Relaxed structures: AgInSe2

The Ag and In atoms of AgInSe2 were arranged in different patterns on the sites that they share. All patterns used one cell of 16 atoms with 8 of these sites, and the atoms and the lattice relaxed.

AgInSe2 (R3m), relaxed in PBEsol (VASP):
{"group": "R3m", "cell": {"a": 4.302, "c": 20.574}, "sites": [["Ag", "3a", 0, 0, 0.9997], ["In", "3a", 0, 0, 0.4812], ["Se", "3a", 0, 0, 0.3583], ["Se", "3a", 0, 0, 0.8674]]}

AgInSe2 (Pm), Pm order with 67% unlike pairs, relaxed in PBEsol (VASP):
{"group": "Pm", "cell": {"a": 4.209, "b": 4.209, "c": 6.16, "beta": 90.0}, "sites": [["Ag", "1a", 0.9568, 0, 0.9783], ["In", "1b", 0.4564, 0.5, 0.4783], ["Se", "1a", 0.4567, 0, 0.7312], ["Se", "1b", 0.9565, 0.5, 0.2254]]}

AgInSe2 (P1), relaxed in PBEsol (VASP):
16
Lattice="-4.2568 2.4336 -6.9671 4.2572 2.4338 -6.9672 0 -4.9465 -6.9959" pbc="T T T"
Ag 0.007 -0.148 -20.659
Se 0.08 -0.024 -18.128
Ag 2.029 -1.36 -17.175
In -1.93 -1.263 -17.244
Ag -0.004 2.31 -17.15
Se -2.189 -1.286 -14.618
Se 2.194 -1.275 -14.591
Se -0.079 2.455 -14.622
In 0 -2.426 -13.797
Ag -2.029 1.122 -13.669
In 1.931 1.211 -13.744
Se -0.026 -2.533 -11.098
Se -2.198 1.195 -11.086
Se 2.195 1.177 -11.118
In 0 0.047 -10.299
Se 0.025 -0.059 -7.6

AgInSe2 (R3m), Pm order with 50% unlike pairs, relaxed in PBEsol (VASP):
{"group": "R3m", "cell": {"a": 4.302, "c": 20.572}, "sites": [["Ag", "3a", 0, 0, 0.0436], ["In", "3a", 0, 0, 0.5622], ["Se", "3a", 0, 0, 0.176], ["Se", "3a", 0, 0, 0.685]]}
